Relaxed structures: InGa3AlP5

In InGa3AlP5, every In atom was replaced by Sb or Tl. Each began in the structure of InGa3AlP5, and the atoms and the lattice relaxed within its symmetry.

SbGa3AlP5 (R3m), unstable to distortion according to a learned potential, relaxed in PBEsol (VASP):
{"group": "R3m", "cell": {"a": 3.847, "c": 51.047}, "sites": [["Al", "3a", 0, 0, 0.0022], ["Ga", "3a", 0, 0, 0.3974], ["Ga", "3a", 0, 0, 0.6071], ["Ga", "3a", 0, 0, 0.7922], ["P", "3a", 0, 0, 0.1402], ["P", "3a", 0, 0, 0.3506], ["P", "3a", 0, 0, 0.5603], ["P", "3a", 0, 0, 0.7455], ["P", "3a", 0, 0, 0.9553], ["Sb", "3a", 0, 0, 0.1991]]}

TlGa3AlP5 (R3m), relaxed in PBEsol (VASP):
{"group": "R3m", "cell": {"a": 3.922, "c": 48.274}, "sites": [["Al", "3a", 0, 0, 0.0011], ["Ga", "3a", 0, 0, 0.3991], ["Ga", "3a", 0, 0, 0.603], ["Ga", "3a", 0, 0, 0.797], ["P", "3a", 0, 0, 0.1458], ["P", "3a", 0, 0, 0.3501], ["P", "3a", 0, 0, 0.5546], ["P", "3a", 0, 0, 0.7481], ["P", "3a", 0, 0, 0.952], ["Tl", "3a", 0, 0, 0.1991]]}
